Monoclinic Sn2SbTe3Se from first principles

This crystal was derived from Sn2SbSe4 (Fdd2) by replacing 75% of the Se by Te in an ordered pattern.

Method
Structure relaxed by r2SCAN in the program VASP. Relaxed separately: PBEsol (VASP) and the machine-learned potential SevenNet-0.

Computing times, on virtual CPUs of a shared Intel Xeon server
Method | k-points | One run
r2SCAN (VASP) | 5×5×5 | not given
r2SCAN (GPAW) | 5×5×5 | 34 min on 8 CPUs
PBEsol (VASP) | 5×5×5 | not given
SevenNet-0 | n/a | under 1 s on 1 CPU
One run is the wall time to compute the 14-atom cell from scratch, at fixed geometry with those k-points, plus any analysis of its bands, orbitals and charges, which differs between methods.

The density of states is a broadened average over interpolated bands, and can be 20% or more from the value at the Fermi level itself.

Structure
The crystal is monoclinic (C2). Its primitive cell in extended XYZ format, in Å:
14
Lattice="0.0921 7.3306 4.3095 7.3595 0.0903 4.3095 7.4515 7.4209 0" pbc="T T T"
Te 1.88 2.453 1.991
Te 5.572 4.968 1.991
Te 2.03 6.033 4.176
Te 12.873 8.808 4.176
Te 9.237 6.255 4.25
Te 5.666 8.587 4.25
Se 9.168 9.738 6.547
Se 13.186 12.524 6.547
Sn 7.789 10.979 4.478
Sn 7.114 3.863 4.478
Sn 3.703 7.301 6.343
Sn 11.2 7.54 6.343
Sb 7.452 7.421 6.678
Sb 3.726 3.71 0.171

Stability
At 0 K, SevenNet-0 finds almost no stiffness against one strain. Its r2SCAN energy of mixing from Sn2SbSe4 and Sn2SbTe4 in the Fdd2 structure is +15 meV/atom.

Properties
Formation energy (eV/atom): r2SCAN gives −0.171, PBEsol gives −0.164, SevenNet-0 gives −0.226
Volume per atom (Å³): r2SCAN gives 33.21, PBEsol gives 31.80, SevenNet-0 gives 34.42
Density of states within 0.4 eV of E_F (states/eV per atom): r2SCAN gives 0.34, PBEsol gives 0.37

It has no band gap in r2SCAN, and the states at the Fermi level are mainly Te p and Sn s.